Relaxed structures: WMo

In WMo, every W atom was replaced by Nb or Ta. Each began in the structure of WMo, and the atoms and the lattice relaxed within its symmetry.

NbMo (Pm-3m), relaxed in r2SCAN (VASP):
{"group": "Pm-3m", "cell": {"a": 3.23}, "sites": [["Mo", "1a", 0, 0, 0], ["Nb", "1b", 0.5, 0.5, 0.5]]}

TaMo (Pm-3m), held on the lattice of WMo, relaxed in PBE (VASP):
{"group": "Pm-3m", "cell": {"a": 3.173}, "sites": [["Mo", "1a", 0, 0, 0], ["Ta", "1b", 0.5, 0.5, 0.5]]}
